Relaxed structures: MgSc2Hf

One point defect at a time was put into MgSc2Hf: Hf-on-Mg antisite; Sc vacancy; Mg-on-Sc antisite. The perfect cell has 48 atoms. Its lattice was held, and the atoms relaxed.

A neutral Hf-on-Mg antisite in MgSc2Hf (P4/mmm), 48-atom cell, relaxed in r2SCAN:
{"group": "Fmmm", "cell": {"a": 12.987, "b": 17.773, "c": 19.48}, "sites": [["Hf", "4b", 0, 0, 0.5], ["Hf", "8e", 0.25, 0.25, 0], ["Hf", "8h", 0, 0.2492, 0], ["Hf", "16j", 0.25, 0.25, 0.167], ["Hf", "16m", 0, 0.2492, 0.1667], ["Mg", "4a", 0, 0, 0], ["Mg", "8g", 0.247, 0, 0.5], ["Mg", "8i", 0, 0, 0.1676], ["Mg", "8i", 0, 0, 0.3348], ["Mg", "16n", 0.2488, 0, 0.334], ["Sc", "32p", 0.123, 0.1276, 0.4179], ["Sc", "32p", 0.1248, 0.1283, 0.0831], ["Sc", "32p", 0.1253, 0.1285, 0.2495]]}

A neutral Hf-on-Mg antisite in MgSc2Hf (P4/mmm), 48-atom cell, relaxed in PBEsol:
{"group": "Fmmm", "cell": {"a": 12.794, "b": 17.675, "c": 19.191}, "sites": [["Hf", "4b", 0, 0, 0.5], ["Hf", "8e", 0.25, 0.25, 0], ["Hf", "8h", 0, 0.2495, 0], ["Hf", "16j", 0.25, 0.25, 0.1669], ["Hf", "16m", 0, 0.2495, 0.1663], ["Mg", "4a", 0, 0, 0], ["Mg", "8g", 0.2479, 0, 0.5], ["Mg", "8i", 0, 0, 0.1676], ["Mg", "8i", 0, 0, 0.3343], ["Mg", "16n", 0.249, 0, 0.3337], ["Sc", "32p", 0.1229, 0.1281, 0.4181], ["Sc", "32p", 0.1247, 0.1295, 0.0831], ["Sc", "32p", 0.1252, 0.1299, 0.2495]]}

A neutral Sc vacancy in MgSc2Hf (P4/mmm), 48-atom cell, relaxed in r2SCAN:
{"group": "Fmm2", "cell": {"a": 12.987, "b": 19.48, "c": 17.773}, "sites": [["Hf", "16e", 0.1233, 0.2473, 0.75], ["Hf", "16e", 0.1278, 0.085, 0.747], ["Hf", "16e", 0.1304, 0.082, 0.2514], ["Mg", "16e", 0.1221, 0.082, 0.9999], ["Mg", "16e", 0.1243, 0.249, 0.0001], ["Mg", "16e", 0.1254, 0.0831, 0.4988], ["Sc", "4a", 0, 0, 0.1336], ["Sc", "4a", 0, 0, 0.371], ["Sc", "4a", 0, 0, 0.6268], ["Sc", "8c", 0, 0.1646, 0.8718], ["Sc", "8c", 0, 0.1656, 0.1305], ["Sc", "8c", 0, 0.1665, 0.6282], ["Sc", "8c", 0, 0.1686, 0.3715], ["Sc", "8d", 0.2457, 0, 0.873], ["Sc", "8d", 0.249, 0, 0.1286], ["Sc", "16e", 0.2497, 0.1668, 0.8721], ["Sc", "16e", 0.2498, 0.1659, 0.6285]]}

A neutral Sc vacancy in MgSc2Hf (P4/mmm), 48-atom cell, relaxed in PBEsol:
{"group": "Fmm2", "cell": {"a": 12.794, "b": 19.191, "c": 17.675}, "sites": [["Hf", "16e", 0.1245, 0.2478, 0.7498], ["Hf", "16e", 0.1273, 0.0845, 0.7476], ["Hf", "16e", 0.1296, 0.0824, 0.2514], ["Mg", "16e", 0.1225, 0.0821, 0.9999], ["Mg", "16e", 0.1241, 0.2491, 0.9999], ["Mg", "16e", 0.1255, 0.0831, 0.4987], ["Sc", "4a", 0, 0, 0.1341], ["Sc", "4a", 0, 0, 0.37], ["Sc", "4a", 0, 0, 0.6279], ["Sc", "8c", 0, 0.1645, 0.8708], ["Sc", "8c", 0, 0.1656, 0.1315], ["Sc", "8c", 0, 0.1663, 0.6293], ["Sc", "8c", 0, 0.1684, 0.3702], ["Sc", "8d", 0.2456, 0, 0.8719], ["Sc", "8d", 0.2493, 0, 0.1297], ["Sc", "16e", 0.2499, 0.1661, 0.6296], ["Sc", "16e", 0.2499, 0.167, 0.3708]]}

A neutral Mg-on-Sc antisite in MgSc2Hf (P4/mmm), 48-atom cell, relaxed in r2SCAN:
{"group": "Fmm2", "cell": {"a": 12.987, "b": 19.48, "c": 17.773}, "sites": [["Hf", "16e", 0.1253, 0.2478, 0.7499], ["Hf", "16e", 0.1282, 0.085, 0.7484], ["Hf", "16e", 0.13, 0.0819, 0.2505], ["Mg", "4a", 0, 0, 0.8744], ["Mg", "16e", 0.1235, 0.0829, 0.0001], ["Mg", "16e", 0.124, 0.2494, 0], ["Mg", "16e", 0.125, 0.0832, 0.4991], ["Sc", "4a", 0, 0, 0.1307], ["Sc", "4a", 0, 0, 0.3703], ["Sc", "4a", 0, 0, 0.6273], ["Sc", "8c", 0, 0.1664, 0.629], ["Sc", "8c", 0, 0.1664, 0.1303], ["Sc", "8c", 0, 0.1664, 0.8716], ["Sc", "8c", 0, 0.1674, 0.3705], ["Sc", "8d", 0.2493, 0, 0.8731], ["Sc", "8d", 0.2497, 0, 0.6284], ["Sc", "16e", 0.2497, 0.167, 0.3721], ["Sc", "16e", 0.25, 0.1662, 0.6279]]}

A neutral Mg-on-Sc antisite in MgSc2Hf (P4/mmm), 48-atom cell, relaxed in PBEsol:
{"group": "Fmm2", "cell": {"a": 12.794, "b": 19.191, "c": 17.675}, "sites": [["Hf", "16e", 0.1258, 0.2483, 0.7497], ["Hf", "16e", 0.1278, 0.0848, 0.7487], ["Hf", "16e", 0.1289, 0.0824, 0.2503], ["Mg", "4a", 0, 0, 0.8741], ["Mg", "16e", 0.124, 0.0831, 0.0001], ["Mg", "16e", 0.124, 0.2495, 0.9999], ["Mg", "16e", 0.125, 0.0832, 0.4993], ["Sc", "4a", 0, 0, 0.1312], ["Sc", "4a", 0, 0, 0.3692], ["Sc", "4a", 0, 0, 0.6287], ["Sc", "8c", 0, 0.1663, 0.1311], ["Sc", "8c", 0, 0.1664, 0.6301], ["Sc", "8c", 0, 0.1667, 0.8707], ["Sc", "8c", 0, 0.1671, 0.3694], ["Sc", "8d", 0.2497, 0, 0.872], ["Sc", "8d", 0.2498, 0, 0.6295], ["Sc", "16e", 0.2494, 0.167, 0.3709], ["Sc", "16e", 0.2499, 0.1664, 0.129]]}
